Relaxed structures: Zr3Pt2AuAl3

One point defect at a time was put into Zr3Pt2AuAl3: Au-on-Al antisite; Au-on-Zr antisite; Au vacancy. The perfect cell has 54 atoms. Its lattice was held, and the atoms relaxed.

A neutral Au-on-Al antisite in Zr3Pt2AuAl3 (P31m), 54-atom cell, relaxed in r2SCAN:
54
Lattice="-6.8355 0 8.0238 3.4177 -5.9197 8.0238 3.4177 5.9197 8.0238" pbc="T T T"
Zr 1.435 -2.486 3.948
Zr -2.906 -0.009 4.017
Au -0.01 0.018 4.022
Zr 1.461 2.513 4.017
Al -0.871 -1.512 6.023
Al 1.745 -0.002 6.023
Al -0.864 1.497 5.996
Al -5.089 -0.001 6.06
Al 2.545 4.407 6.06
Au 3.401 -5.891 8.027
Zr 1.442 -2.498 8.008
Zr -2.864 0.018 8.018
Au 0 0.001 8.013
Zr 1.416 2.49 8.018
Al 2.545 -4.408 10.033
Pt -0.018 -3.966 10.022
Pt 3.443 -1.967 10.022
Pt -3.373 -1.797 10.029
Al -0.829 -1.508 10.025
Al 1.721 -0.036 10.025
Al -5.132 0.061 10.031
Al -0.865 1.499 10.027
Pt -3.405 1.986 10.032
Pt 3.243 2.023 10.029
Pt -0.017 3.942 10.032
Al 2.513 4.475 10.031
Zr -2.025 -3.466 11.986
Zr 1.437 -2.489 12.021
Au -0.006 0.011 12.035
Zr 4.014 0.021 11.986
Zr -2.871 0.019 12.055
Zr 1.419 2.495 12.055
Zr -1.951 3.379 12.068
Pt 0.003 -3.948 14.013
Pt -3.432 -1.984 14
Pt 3.418 -1.977 14.013
Al -0.887 -1.529 13.997
Al 1.768 0.004 13.997
Pt 3.434 1.98 14
Al -0.854 1.479 14.092
Pt -3.398 1.968 14.105
Pt -0.006 3.927 14.105
Zr -1.972 -3.404 16.043
Zr 1.459 -2.528 16.036
Au 0.064 -0.111 15.971
Zr 3.933 0.006 16.043
Zr -2.831 0.001 16.085
Zr 1.414 2.452 16.085
Zr -1.978 3.426 16.13
Al -0.841 -1.466 18.056
Al 1.69 -0.005 18.056
Au -0.873 1.512 18.059
Au 0.066 -0.115 20.141
Al -0.863 1.494 22.038

A neutral Au-on-Al antisite in Zr3Pt2AuAl3 (P31m), 54-atom cell, relaxed in PBEsol:
54
Lattice="-6.8193 0 7.9246 3.4096 -5.9057 7.9246 3.4096 5.9057 7.9246" pbc="T T T"
Zr 1.43 -2.477 3.898
Zr -2.892 -0.011 3.968
Au -0.009 0.015 3.97
Zr 1.456 2.499 3.968
Al -0.871 -1.516 5.947
Al 1.748 -0.004 5.947
Al -0.866 1.499 5.921
Al -5.07 -0.001 5.988
Al 2.537 4.39 5.988
Au 3.392 -5.875 7.929
Zr 1.436 -2.486 7.907
Zr -2.849 0.019 7.922
Au 0 0 7.914
Zr 1.408 2.477 7.922
Al 2.535 -4.391 9.911
Pt -0.017 -3.955 9.901
Pt 3.434 -1.963 9.901
Pt -3.369 -1.806 9.905
Al -0.833 -1.511 9.902
Al 1.725 -0.034 9.902
Al -5.109 0.061 9.906
Al -0.867 1.502 9.902
Pt -3.397 1.985 9.908
Pt 3.249 2.015 9.905
Pt -0.021 3.934 9.908
Al 2.502 4.455 9.906
Zr -2.028 -3.465 11.835
Zr 4.015 0.024 11.835
Zr 1.428 -2.474 11.874
Zr -2.858 0.019 11.902
Au -0.008 0.013 11.885
Zr 1.412 2.484 11.902
Zr -1.95 3.378 11.922
Pt 0.003 -3.939 13.837
Pt -3.421 -1.981 13.828
Pt 3.41 -1.972 13.837
Al -0.887 -1.53 13.822
Al 1.768 0.003 13.822
Pt 3.426 1.972 13.828
Al -0.856 1.483 13.92
Pt -3.391 1.963 13.933
Pt -0.004 3.918 13.933
Zr -1.969 -3.4 15.844
Zr 1.451 -2.514 15.835
Au 0.061 -0.106 15.778
Zr 3.929 0.005 15.844
Zr -2.814 0.004 15.888
Zr 1.404 2.439 15.888
Zr -1.976 3.423 15.93
Al -0.844 -1.469 17.833
Al 1.694 -0.004 17.833
Au -0.876 1.517 17.835
Au 0.063 -0.11 19.888
Al -0.863 1.495 21.763

A neutral Au-on-Zr antisite in Zr3Pt2AuAl3 (P31m), 54-atom cell, relaxed in r2SCAN:
54
Lattice="-6.8355 0 8.0238 3.4177 -5.9197 8.0238 3.4177 5.9197 8.0238" pbc="T T T"
Zr 1.433 -2.483 4.027
Zr -2.887 0 4.02
Au 0 0.001 4.017
Zr 1.444 2.5 4.02
Al 2.551 -4.418 6.024
Al -0.878 -1.503 6.036
Al -5.114 -0.01 6.034
Al 1.741 0.009 6.036
Al -0.861 1.491 6.008
Al 2.566 4.423 6.034
Au 3.408 -5.902 8.031
Zr 1.427 -2.472 8.023
Zr -2.918 -0.034 8.031
Au -0.017 0.029 8.02
Zr 1.489 2.51 8.031
Al 2.55 -4.417 10.028
Pt -0.005 -3.948 10.013
Pt 3.422 -1.969 10.013
Al -0.869 -1.507 10.007
Al -5.111 -0.004 10.03
Al 1.74 -0.001 10.007
Al -0.856 1.483 10.038
Pt -3.407 1.969 10.031
Pt -0.002 3.935 10.031
Al 2.559 4.424 10.03
Pt -3.402 -1.962 10.064
Pt 3.4 1.966 10.064
Zr -1.996 -3.436 12.023
Zr 1.435 -2.486 12.028
Zr -2.86 0.007 12.043
Au 0.003 -0.004 12.035
Zr 3.973 0.011 12.023
Zr 1.424 2.48 12.043
Zr -1.978 3.425 12.028
Pt 0.005 -3.951 14.026
Pt -3.417 -1.967 14.049
Pt 3.419 -1.98 14.026
Al -0.859 -1.501 14.034
Al 1.73 -0.007 14.034
Pt -3.427 1.966 14.014
Pt 3.412 1.976 14.049
Pt 0.011 3.951 14.014
Al -0.896 1.551 14.117
Zr -1.97 -3.416 16.047
Zr 1.46 -2.529 16.043
Zr -2.835 0.048 16.045
Au 0.026 -0.045 16.047
Zr 3.944 -0.002 16.047
Zr 1.376 2.48 16.045
Au -1.929 3.342 16.054
Al -0.903 1.564 17.977
Al -0.859 -1.498 18.055
Al 1.727 -0.005 18.055
Au 0.001 -0.002 20.059

A neutral Au-on-Zr antisite in Zr3Pt2AuAl3 (P31m), 54-atom cell, relaxed in PBEsol:
54
Lattice="-6.8193 0 7.9246 3.4096 -5.9057 7.9246 3.4096 5.9057 7.9246" pbc="T T T"
Zr 1.429 -2.475 3.976
Zr -2.87 -0.001 3.968
Au 0.003 -0.005 3.962
Zr 1.436 2.485 3.968
Al -0.862 1.493 5.928
Al 2.541 -4.401 5.951
Al -0.878 -1.507 5.96
Al -5.092 -0.012 5.963
Al 1.744 0.007 5.96
Al 2.556 4.404 5.963
Au 3.396 -5.881 7.931
Zr 1.419 -2.458 7.925
Zr -2.9 -0.036 7.931
Au -0.016 0.028 7.92
Zr 1.481 2.494 7.931
Al 2.541 -4.4 9.903
Pt -0.005 -3.939 9.887
Pt -3.395 -1.961 9.939
Pt 3.414 -1.965 9.887
Al -0.872 -1.509 9.885
Al -5.089 -0.009 9.901
Al 1.743 0 9.885
Al -0.859 1.488 9.915
Pt -3.399 1.965 9.908
Pt 3.396 1.96 9.939
Pt -0.002 3.926 9.908
Al 2.553 4.402 9.901
Zr -1.995 -3.433 11.877
Zr 1.427 -2.472 11.875
Zr -2.847 0.004 11.893
Au 0.001 -0.002 11.887
Zr 3.97 0.011 11.877
Zr 1.42 2.467 11.893
Zr -1.977 3.424 11.886
Pt 0.006 -3.94 13.849
Pt 3.409 -1.975 13.849
Pt -3.419 1.96 13.841
Pt 0.012 3.941 13.841
Pt -3.408 -1.964 13.883
Al -0.86 -1.504 13.86
Al 1.733 -0.007 13.86
Al -0.896 1.551 13.942
Pt 3.404 1.969 13.883
Zr -1.964 -3.414 15.849
Zr 1.453 -2.516 15.845
Au 0.025 -0.043 15.85
Zr 3.939 -0.006 15.849
Zr -2.819 0.056 15.847
Zr 1.361 2.469 15.847
Au -1.949 3.375 15.854
Al -0.861 -1.501 17.834
Al 1.731 -0.005 17.834
Al -0.901 1.56 17.757
Au 0.001 -0.001 19.814

A neutral Au vacancy in Zr3Pt2AuAl3 (P31m), 54-atom cell, relaxed in r2SCAN:
{"group": "R3m", "cell": {"a": 11.839, "c": 24.071}, "sites": [["Al", "9b", 0.1651, 0.0826, 0.0804], ["Al", "9b", 0.1653, 0.0826, 0.9197], ["Al", "9b", 0.1683, 0.0842, 0.7501], ["Al", "9b", 0.1684, 0.0842, 0.5829], ["Al", "9b", 0.1711, 0.0856, 0.2511], ["Al", "9b", 0.1713, 0.0856, 0.4156], ["Au", "3a", 0, 0, 0.167], ["Au", "3a", 0, 0, 0.3332], ["Au", "3a", 0, 0, 0.4991], ["Au", "3a", 0, 0, 0.6666], ["Au", "3a", 0, 0, 0.8337], ["Pt", "18c", 0.0003, 0.3324, 0.7507], ["Pt", "18c", 0.0012, 0.3344, 0.2496], ["Zr", "9b", 0.0507, 0.5254, 0.3332], ["Zr", "9b", 0.0522, 0.5261, 0.9999], ["Zr", "9b", 0.0526, 0.5263, 0.1662], ["Zr", "9b", 0.053, 0.5265, 0.5005], ["Zr", "9b", 0.0545, 0.5273, 0.8333], ["Zr", "9b", 0.0653, 0.5326, 0.6668]]}

A neutral Au vacancy in Zr3Pt2AuAl3 (P31m), 54-atom cell, relaxed in PBEsol:
{"group": "R3m", "cell": {"a": 11.811, "c": 23.774}, "sites": [["Al", "9b", 0.1653, 0.0827, 0.0794], ["Al", "9b", 0.1654, 0.0827, 0.9206], ["Al", "9b", 0.1688, 0.0844, 0.7503], ["Al", "9b", 0.1692, 0.0846, 0.583], ["Al", "9b", 0.1712, 0.0856, 0.2506], ["Al", "9b", 0.1715, 0.0858, 0.4159], ["Au", "3a", 0, 0, 0.1663], ["Au", "3a", 0, 0, 0.3331], ["Au", "3a", 0, 0, 0.4993], ["Au", "3a", 0, 0, 0.6667], ["Au", "3a", 0, 0, 0.8343], ["Pt", "18c", 0.0002, 0.3324, 0.7507], ["Pt", "18c", 0.001, 0.3341, 0.2496], ["Zr", "9b", 0.052, 0.526, 0.3332], ["Zr", "9b", 0.0529, 0.5265, 0.1665], ["Zr", "9b", 0.0529, 0.5265, 0], ["Zr", "9b", 0.0537, 0.5269, 0.5003], ["Zr", "9b", 0.0555, 0.5277, 0.833], ["Zr", "9b", 0.0628, 0.5314, 0.6667]]}
